Relaxed structures: Fe4CoPd2Ni

Biaxial strain was applied to Fe4CoPd2Ni in the (001) plane. Positive strain is tensile. The atoms and the rest of the lattice relaxed, so that the only stress is the imposed one.

Fe4CoPd2Ni (I4/mmm), spin-polarized, relaxed in LDA (our DFT code):
{"group": "I4/mmm", "cell": {"a": 5.074, "c": 7.194}, "sites": [["Co", "2b", 0, 0, 0.5], ["Fe", "8f", 0.25, 0.25, 0.25], ["Ni", "2a", 0, 0, 0], ["Pd", "4c", 0, 0.5, 0]]}

Fe4CoPd2Ni (I4/mmm), spin-polarized, relaxed in r2SCAN (our DFT code):
{"group": "I4/mmm", "cell": {"a": 5.297, "c": 7.17}, "sites": [["Co", "2b", 0, 0, 0.5], ["Fe", "8f", 0.25, 0.25, 0.25], ["Ni", "2a", 0, 0, 0], ["Pd", "4c", 0, 0.5, 0]]}

Fe4CoPd2Ni (I4/mmm), -1.2% biaxial strain in the (001) plane, spin-polarized, relaxed in PBEsol (VASP):
{"group": "I4/mmm", "cell": {"a": 5.087, "c": 7.363}, "sites": [["Co", "2b", 0, 0, 0.5], ["Fe", "8f", 0.25, 0.25, 0.25], ["Ni", "2a", 0, 0, 0], ["Pd", "4c", 0, 0.5, 0]]}

Fe4CoPd2Ni (I4/mmm), -1.2% biaxial strain in the (001) plane, spin-polarized, relaxed in LDA (our DFT code):
{"group": "I4/mmm", "cell": {"a": 5.013, "c": 7.288}, "sites": [["Co", "2b", 0, 0, 0.5], ["Fe", "8f", 0.25, 0.25, 0.25], ["Ni", "2a", 0, 0, 0], ["Pd", "4c", 0, 0.5, 0]]}

Fe4CoPd2Ni (I4/mmm), -1.2% biaxial strain in the (001) plane, spin-polarized, relaxed in r2SCAN (our DFT code):
{"group": "I4/mmm", "cell": {"a": 5.233, "c": 7.281}, "sites": [["Co", "2b", 0, 0, 0.5], ["Fe", "8f", 0.25, 0.25, 0.25], ["Ni", "2a", 0, 0, 0], ["Pd", "4c", 0, 0.5, 0]]}

Fe4CoPd2Ni (I4/mmm), +1.2% biaxial strain in the (001) plane, spin-polarized, relaxed in PBEsol (VASP):
{"group": "I4/mmm", "cell": {"a": 5.211, "c": 7.161}, "sites": [["Co", "2b", 0, 0, 0.5], ["Fe", "8f", 0.25, 0.25, 0.25], ["Ni", "2a", 0, 0, 0], ["Pd", "4c", 0, 0.5, 0]]}

Fe4CoPd2Ni (I4/mmm), +1.2% biaxial strain in the (001) plane, spin-polarized, relaxed in LDA (our DFT code):
{"group": "I4/mmm", "cell": {"a": 5.135, "c": 7.101}, "sites": [["Co", "2b", 0, 0, 0.5], ["Fe", "8f", 0.25, 0.25, 0.25], ["Ni", "2a", 0, 0, 0], ["Pd", "4c", 0, 0.5, 0]]}

Fe4CoPd2Ni (I4/mmm), +1.2% biaxial strain in the (001) plane, spin-polarized, relaxed in r2SCAN (our DFT code):
{"group": "I4/mmm", "cell": {"a": 5.36, "c": 7.059}, "sites": [["Co", "2b", 0, 0, 0.5], ["Fe", "8f", 0.25, 0.25, 0.25], ["Ni", "2a", 0, 0, 0], ["Pd", "4c", 0, 0.5, 0]]}

Fe4CoPd2Ni (I4/mmm), +2.4% biaxial strain in the (001) plane, spin-polarized, relaxed in PBEsol (VASP):
{"group": "I4/mmm", "cell": {"a": 5.273, "c": 7.057}, "sites": [["Co", "2b", 0, 0, 0.5], ["Fe", "8f", 0.25, 0.25, 0.25], ["Ni", "2a", 0, 0, 0], ["Pd", "4c", 0, 0.5, 0]]}

Fe4CoPd2Ni (I4/mmm), +2.4% biaxial strain in the (001) plane, spin-polarized, relaxed in LDA (our DFT code):
{"group": "I4/mmm", "cell": {"a": 5.196, "c": 7.006}, "sites": [["Co", "2b", 0, 0, 0.5], ["Fe", "8f", 0.25, 0.25, 0.25], ["Ni", "2a", 0, 0, 0], ["Pd", "4c", 0, 0.5, 0]]}

Fe4CoPd2Ni (I4/mmm), +2.4% biaxial strain in the (001) plane, spin-polarized, relaxed in r2SCAN (our DFT code):
{"group": "I4/mmm", "cell": {"a": 5.424, "c": 6.952}, "sites": [["Co", "2b", 0, 0, 0.5], ["Fe", "8f", 0.25, 0.25, 0.25], ["Ni", "2a", 0, 0, 0], ["Pd", "4c", 0, 0.5, 0]]}

Fe4CoPd2Ni (I4/mmm), +2.4% biaxial strain in the (001) plane, other dimensions held, spin-polarized, relaxed in PBEsol (VASP):
{"group": "I4/mmm", "cell": {"a": 5.273, "c": 7.262}, "sites": [["Co", "2b", 0, 0, 0.5], ["Fe", "8f", 0.25, 0.25, 0.25], ["Ni", "2a", 0, 0, 0], ["Pd", "4c", 0, 0.5, 0]]}

Fe4CoPd2Ni (I4/mmm), +2.4% biaxial strain in the (001) plane, other dimensions held, spin-polarized, relaxed in LDA (our DFT code):
{"group": "I4/mmm", "cell": {"a": 5.196, "c": 7.194}, "sites": [["Co", "2b", 0, 0, 0.5], ["Fe", "8f", 0.25, 0.25, 0.25], ["Ni", "2a", 0, 0, 0], ["Pd", "4c", 0, 0.5, 0]]}

Fe4CoPd2Ni (I4/mmm), +2.4% biaxial strain in the (001) plane, other dimensions held, spin-polarized, relaxed in r2SCAN (our DFT code):
{"group": "I4/mmm", "cell": {"a": 5.424, "c": 7.17}, "sites": [["Co", "2b", 0, 0, 0.5], ["Fe", "8f", 0.25, 0.25, 0.25], ["Ni", "2a", 0, 0, 0], ["Pd", "4c", 0, 0.5, 0]]}
